Relaxed structures: Be2Cl3I

In Be2Cl3I, every Cl atom was replaced by F or Br. Each began in the structure of Be2Cl3I, and the atoms and the lattice relaxed within its symmetry.

Be2Cl3I (Cm), relaxed in rev-vdW-DF2 (VASP):
{"group": "Cm", "cell": {"a": 11.624, "b": 5.389, "c": 5.445, "beta": 115.24}, "sites": [["Be", "4b", 0.0004, 0.2419, 0.0014], ["Cl", "2a", 0.1041, 0.5, 0.2803], ["Cl", "2a", 0.1069, 0, 0.8986], ["Cl", "2a", 0.4035, 0.5, 0.131], ["I", "2a", 0.3636, 0, 0.625]]}

Be2Cl3I (Cm), relaxed in PBEsol+D3(BJ) (GPAW):
{"group": "Cm", "cell": {"a": 11.32, "b": 5.316, "c": 5.266, "beta": 115.27}, "sites": [["Be", "4b", 0.4997, 0.2575, 0.9985], ["Cl", "2a", 0.0995, 0, 0.8661], ["Cl", "2a", 0.391, 0.5, 0.106], ["Cl", "2a", 0.3924, 0, 0.709], ["I", "2a", 0.1389, 0.5, 0.3844]]}

Be2F3I (Cm), relaxed in rev-vdW-DF2 (VASP):
{"group": "Cm", "cell": {"a": 11.197, "b": 4.678, "c": 4.643, "beta": 110.25}, "sites": [["Be", "4b", 0.4919, 0.2651, 0.9817], ["F", "2a", 0.0419, 0, 0.8064], ["F", "2a", 0.4164, 0, 0.807], ["F", "2a", 0.4208, 0.5, 0.1078], ["I", "2a", 0.1581, 0.5, 0.3778]]}

Be2F3I (Cm), relaxed in r2SCAN+D3(BJ) (VASP):
{"group": "Cm", "cell": {"a": 11.254, "b": 4.638, "c": 4.594, "beta": 110.71}, "sites": [["Be", "4b", 0.4917, 0.2653, 0.981], ["F", "2a", 0.0394, 0, 0.8029], ["F", "2a", 0.4167, 0, 0.8073], ["F", "2a", 0.4226, 0.5, 0.1099], ["I", "2a", 0.1591, 0.5, 0.3804]]}

Be2Br3I (Cm), relaxed in HSE06+D3 (VASP):
{"group": "Cm", "cell": {"a": 12.547, "b": 5.648, "c": 5.923, "beta": 116.83}, "sites": [["Be", "4b", 0.4985, 0.2552, 0.9953], ["Br", "2a", 0.1035, 0.5, 0.2887], ["Br", "2a", 0.107, 0, 0.9009], ["Br", "2a", 0.3963, 0.5, 0.1074], ["I", "2a", 0.3752, 0, 0.6499]]}

Be2Br3I (Cm), relaxed in rev-vdW-DF2 (VASP):
{"group": "Cm", "cell": {"a": 12.032, "b": 5.655, "c": 5.639, "beta": 116.8}, "sites": [["Be", "4b", 0.0013, 0.245, 0.0036], ["Br", "2a", 0.1102, 0, 0.8869], ["Br", "2a", 0.388, 0.5, 0.1074], ["Br", "2a", 0.3896, 0, 0.6915], ["I", "2a", 0.1306, 0.5, 0.3696]]}

Be2Br3I (Cm), relaxed in PBEsol+D3(BJ) (GPAW):
{"group": "Cm", "cell": {"a": 11.691, "b": 5.553, "c": 5.455, "beta": 116.74}, "sites": [["Be", "4b", 0.0013, 0.2452, 0.0031], ["Br", "2a", 0.1134, 0, 0.884], ["Br", "2a", 0.3855, 0.5, 0.112], ["Br", "2a", 0.3862, 0, 0.681], ["I", "2a", 0.1335, 0.5, 0.3793]]}

Be2Br3I (Cm), held on the lattice of Be2Cl3I, relaxed in HSE06+D3 (VASP):
{"group": "Cm", "cell": {"a": 12.054, "b": 5.371, "c": 5.746, "beta": 115.1}, "sites": [["Be", "4b", 0.4985, 0.2538, 0.9956], ["Br", "2a", 0.1068, 0.5, 0.3004], ["Br", "2a", 0.1135, 0, 0.8937], ["Br", "2a", 0.389, 0.5, 0.1129], ["I", "2a", 0.3725, 0, 0.6393]]}

Be2Br3I (Cm), held on the lattice of Be2Cl3I, relaxed in rev-vdW-DF2 (VASP):
{"group": "Cm", "cell": {"a": 11.623, "b": 5.389, "c": 5.445, "beta": 115.24}, "sites": [["Be", "4b", 0.4988, 0.2536, 0.997], ["Br", "2a", 0.1135, 0.5, 0.3224], ["Br", "2a", 0.1179, 0, 0.8849], ["Br", "2a", 0.3826, 0.5, 0.1173], ["I", "2a", 0.3674, 0, 0.6189]]}

Be2Br3I (Cm), held on the lattice of Be2Cl3I, relaxed in r2SCAN+D3(BJ) (VASP):
{"group": "Cm", "cell": {"a": 11.715, "b": 5.373, "c": 5.499, "beta": 115.3}, "sites": [["Be", "4b", 0.4987, 0.2538, 0.9968], ["Br", "2a", 0.1119, 0.5, 0.317], ["Br", "2a", 0.1166, 0, 0.8874], ["Br", "2a", 0.3845, 0.5, 0.1164], ["I", "2a", 0.3684, 0, 0.623]]}
